Relaxed structures: ScHfN

In ScHfN at 10 GPa, every Hf atom was replaced by Ti or Sn. Each began in the structure of ScHfN, and the atoms and the lattice relaxed at 10 GPa within its symmetry.

ScHfN (P-6m2), at 10 GPa, relaxed in SCAN+rVV10 (VASP):
{"group": "P-6m2", "cell": {"a": 3.086, "c": 10.359}, "sites": [["Hf", "1c", "1/3", "2/3", 0], ["Hf", "1d", "1/3", "2/3", 0.5], ["N", "2i", "2/3", "1/3", 0.1303], ["Sc", "2g", 0, 0, 0.2468]]}

ScTiN (P-6m2), at 10 GPa, relaxed in r2SCAN (VASP):
{"group": "P-6m2", "cell": {"a": 3.007, "c": 10.027}, "sites": [["N", "2i", "2/3", "1/3", 0.1257], ["Sc", "2g", 0, 0, 0.2485], ["Ti", "1c", "1/3", "2/3", 0], ["Ti", "1d", "1/3", "2/3", 0.5]]}

ScTiN (P-6m2), at 10 GPa, relaxed in PBEsol (VASP):
{"group": "P-6m2", "cell": {"a": 2.98, "c": 9.912}, "sites": [["N", "2i", "2/3", "1/3", 0.1255], ["Sc", "2g", 0, 0, 0.2487], ["Ti", "1c", "1/3", "2/3", 0], ["Ti", "1d", "1/3", "2/3", 0.5]]}

ScTiN (P-6m2), at 10 GPa, relaxed in SCAN+rVV10 (VASP):
{"group": "P-6m2", "cell": {"a": 3.001, "c": 9.989}, "sites": [["N", "2i", "2/3", "1/3", 0.1259], ["Sc", "2g", 0, 0, 0.2492], ["Ti", "1c", "1/3", "2/3", 0], ["Ti", "1d", "1/3", "2/3", 0.5]]}

ScSnN (P-6m2), at 10 GPa, relaxed in r2SCAN (VASP):
{"group": "P-6m2", "cell": {"a": 3.253, "c": 10.373}, "sites": [["N", "2i", "2/3", "1/3", 0.1798], ["Sc", "2g", 0, 0, 0.2665], ["Sn", "1c", "1/3", "2/3", 0], ["Sn", "1d", "1/3", "2/3", 0.5]]}

ScSnN (P-6m2), at 10 GPa, relaxed in PBEsol (VASP):
{"group": "P-6m2", "cell": {"a": 3.226, "c": 10.254}, "sites": [["N", "2i", "2/3", "1/3", 0.1784], ["Sc", "2g", 0, 0, 0.2671], ["Sn", "1c", "1/3", "2/3", 0], ["Sn", "1d", "1/3", "2/3", 0.5]]}

ScSnN (P-6m2), at 10 GPa, relaxed in SCAN+rVV10 (VASP):
{"group": "P-6m2", "cell": {"a": 3.244, "c": 10.314}, "sites": [["N", "2i", "2/3", "1/3", 0.1801], ["Sc", "2g", 0, 0, 0.2672], ["Sn", "1c", "1/3", "2/3", 0], ["Sn", "1d", "1/3", "2/3", 0.5]]}
